Relaxed structures: Fe3CoPt4Ni4

Shear strain was applied to Fe3CoPt4Ni4 between [001] and [100]. The strain is the decrease of the right angle between them, in hundredths of a radian. Indices refer to the conventional cell of the ordered crystal (Pmm2). On the tetragonal axes of the simpler crystal in which Ni and Pt aren't told apart, [001] is of the type <001> and [100] is of the type <100>. Only the atoms relaxed in the strained cells.

Fe3CoPt4Ni4 (Pmm2), spin-polarized, relaxed in PBEsol (VASP):
{"group": "Pmm2", "cell": {"a": 3.685, "b": 3.696, "c": 10.897}, "sites": [["Co", "1d", 0.5, 0.5, 0.6617], ["Fe", "1a", 0, 0, 0.0065], ["Fe", "1a", 0, 0, 0.3335], ["Fe", "1a", 0, 0, 0.6601], ["Ni", "1c", 0.5, 0, 0.1699], ["Ni", "1c", 0.5, 0, 0.4964], ["Ni", "1d", 0.5, 0.5, 0.0067], ["Ni", "1d", 0.5, 0.5, 0.3318], ["Pt", "1b", 0, 0.5, 0.1696], ["Pt", "1b", 0, 0.5, 0.4967], ["Pt", "1b", 0, 0.5, 0.8336], ["Pt", "1c", 0.5, 0, 0.8336]]}

Fe3CoPt4Ni4 (Pmm2), +1.8% shear strain between [001] and [100], spin-polarized, relaxed in PBEsol (VASP):
{"group": "Pm", "cell": {"a": 3.685, "b": 3.696, "c": 10.898, "beta": 91.03}, "sites": [["Co", "1b", 0.5016, 0.5, 0.6616], ["Fe", "1a", 0.0019, 0, 0.0064], ["Fe", "1a", 0.9975, 0, 0.6601], ["Fe", "1a", 0.9998, 0, 0.3335], ["Ni", "1a", 0.4998, 0, 0.1699], ["Ni", "1a", 0.5, 0, 0.4963], ["Ni", "1b", 0.4984, 0.5, 0.0068], ["Ni", "1b", 0.5001, 0.5, 0.3318], ["Pt", "1a", 0.5004, 0, 0.8336], ["Pt", "1b", 0.0003, 0.5, 0.4967], ["Pt", "1b", 0.0006, 0.5, 0.8335], ["Pt", "1b", 0.9994, 0.5, 0.1696]]}

Fe3CoPt4Ni4 (Pmm2), +3.6% shear strain between [001] and [100], spin-polarized, relaxed in PBEsol (VASP):
{"group": "Pm", "cell": {"a": 3.685, "b": 3.696, "c": 10.899, "beta": 92.06}, "sites": [["Co", "1b", 0.5034, 0.5, 0.6615], ["Fe", "1a", 0.0038, 0, 0.0065], ["Fe", "1a", 0.995, 0, 0.6602], ["Fe", "1a", 0.9996, 0, 0.3335], ["Ni", "1a", 0.4995, 0, 0.17], ["Ni", "1a", 0.5001, 0, 0.4962], ["Ni", "1b", 0.4967, 0.5, 0.0069], ["Ni", "1b", 0.5003, 0.5, 0.3318], ["Pt", "1a", 0.5009, 0, 0.8336], ["Pt", "1b", 0.0006, 0.5, 0.4967], ["Pt", "1b", 0.0013, 0.5, 0.8335], ["Pt", "1b", 0.9988, 0.5, 0.1696]]}

Fe3CoPt4Ni4 (Pmm2), +5.4% shear strain between [001] and [100], spin-polarized, relaxed in PBEsol (VASP):
{"group": "Pm", "cell": {"a": 3.686, "b": 3.696, "c": 10.901, "beta": 93.09}, "sites": [["Co", "1b", 0.5053, 0.5, 0.6613], ["Fe", "1a", 0.0057, 0, 0.0064], ["Fe", "1a", 0.9924, 0, 0.6602], ["Fe", "1a", 0.9994, 0, 0.3336], ["Ni", "1a", 0.4992, 0, 0.1702], ["Ni", "1a", 0.5003, 0, 0.4959], ["Ni", "1b", 0.495, 0.5, 0.0071], ["Ni", "1b", 0.5004, 0.5, 0.3318], ["Pt", "1a", 0.5013, 0, 0.8335], ["Pt", "1b", 0.0009, 0.5, 0.4969], ["Pt", "1b", 0.0019, 0.5, 0.8335], ["Pt", "1b", 0.9982, 0.5, 0.1697]]}
